Crystal record: LiAg2Cu2Cl5 (Cm)

LiAg2Cu2Cl5 was derived from Ag3Cu2Cl5 (C2/m; itself made from AgCl by substitution) by replacing 33.3% of the Ag by Li in an ordered pattern.

Structure relaxed by PBEsol in the program VASP. Also run on that structure: revPBE+D3(BJ) (Quantum ESPRESSO).

Computing times, on virtual CPUs of a shared server
Method | k-points | One run
PBEsol (VASP) | 7×7×7 | not given
revPBE+D3(BJ) (Quantum ESPRESSO) | 7×7×7 | 4.9 min on 16 CPUs
One run is the wall time to compute the 10-atom cell from scratch, at fixed geometry with those k-points, plus any analysis of its bands, orbitals and charges, which differs between methods.

A machine-learned potential finds that this structure, once disturbed, distorts and gains at least 10 meV per atom.

The crystal is monoclinic (Cm). Its primitive cell in fractional coordinates:
a, b, c = 4.008, 8.406, 6.905 Å; α, β, γ = 72.36°, 106.87°, 103.79°
Cl 0.282 0.6985 0.8656
Cl 0.9224 0.1046 0.7401
Cl 0.0583 0.8625 0.254
Cl 0.7357 0.3207 0.1506
Cl 0.4874 0.5105 0.4642
Cu 0.0971 0.6441 0.5501
Cu 0.919 0.3467 0.4914
Li 0.8583 0.6391 0.0776
Ag 0.5123 0.0074 0.0172
Ag 0.1276 0.3659 0.8892

Li has 4 Cl at 2.40 to 2.52 Å.

Property | PBEsol | revPBE+D3(BJ)
Band gap (eV) | 0.85 | 0.97
Formation energy (eV/atom) | −0.681 | n/a
Volume per atom (Å³) | 20.93 | n/a
Harmonic-mean electron mass (m_e) | 0.365 | n/a

In PBEsol the gap is nearly direct; the valence edge is mainly Cu d; the conduction edge is mainly Cu s, Ag s and Cl s. mBJ in the program VASP has no result, as it failed a test of convergence. The tight-binding model GFN1-xTB has no result, as it relaxes the crystal to another structure.

At 0 K, local-orbital PBE in the program SIESTA finds a vibration that is very soft or unstable.